Relaxed structures: Ag2CdSiSeTe3

In Ag2CdSiSeTe3, a fraction x of the Cd atoms was replaced by Hg. Every composition used one cell of 16 atoms with 2 of these sites, and the atoms and the lattice relaxed.

Ag4CdHgSi2Se2Te6 (Cm), relaxed in PBEsol (VASP) (doubtful: it relaxed to a cell whose proportions differ from the given one's by over 8%):
{"group": "Cm", "cell": {"a": 12.202, "b": 8.77, "c": 8.691, "beta": 90.78}, "sites": [["Ag", "4b", 0.2401, 0.2332, 0.2339], ["Ag", "4b", 0.2432, 0.2644, 0.7369], ["Cd", "2a", 0.0017, 0.5, 0.0047], ["Hg", "2a", 0.4934, 0.5, 0.5182], ["Se", "2a", 0.111, 0, 0.2362], ["Se", "2a", 0.1145, 0.5, 0.7329], ["Si", "2a", 0.0037, 0, 0.0167], ["Si", "2a", 0.0039, 0.5, 0.5148], ["Te", "2a", 0.1299, 0.5, 0.2826], ["Te", "2a", 0.13, 0, 0.7844], ["Te", "4b", 0.3744, 0.2258, 0.4908], ["Te", "4b", 0.3767, 0.2714, 0.9932]]}

Ag4CdHgSi2Se2Te6 (Cm), relaxed in r2SCAN (VASP):
{"group": "Cm", "cell": {"a": 12.414, "b": 8.812, "c": 8.773, "beta": 90.83}, "sites": [["Ag", "4b", 0.2607, 0.2652, 0.2644], ["Ag", "4b", 0.2657, 0.2309, 0.7689], ["Cd", "2a", 0.0033, 0, 0.9944], ["Hg", "2a", 0.0166, 0.5, 0.4707], ["Se", "2a", 0.3936, 0.5, 0.2701], ["Se", "2a", 0.3988, 0, 0.766], ["Si", "2a", 0.0004, 0, 0.4859], ["Si", "2a", 0.001, 0.5, 0.9832], ["Te", "2a", 0.3764, 0, 0.2125], ["Te", "2a", 0.3765, 0.5, 0.7155], ["Te", "4b", 0.1264, 0.2732, 0.007], ["Te", "4b", 0.1291, 0.2234, 0.5106]]}

Ag2HgSiSeTe3 (Cm), relaxed in HSE06 (VASP):
{"group": "Cm", "cell": {"a": 8.812, "b": 8.778, "c": 7.596, "beta": 124.66}, "sites": [["Ag", "4b", 0.01, 0.232, 0.9811], ["Hg", "2a", 0.4661, 0, 0.4767], ["Se", "2a", 0.3789, 0.5, 0.7106], ["Si", "2a", 0.4929, 0.5, 0.5079], ["Te", "2a", 0.3435, 0, 0.7511], ["Te", "4b", 0.3885, 0.2766, 0.2523]]}

Ag2HgSiSeTe3 (Cm), relaxed in r2SCAN (VASP):
{"group": "Cm", "cell": {"a": 9.022, "b": 8.759, "c": 7.512, "beta": 125.81}, "sites": [["Ag", "4b", 0.024, 0.2282, 0.9836], ["Hg", "2a", 0.4318, 0, 0.4634], ["Se", "2a", 0.3732, 0.5, 0.7058], ["Si", "2a", 0.4928, 0.5, 0.5139], ["Te", "2a", 0.3428, 0, 0.7651], ["Te", "4b", 0.395, 0.2761, 0.2489]]}
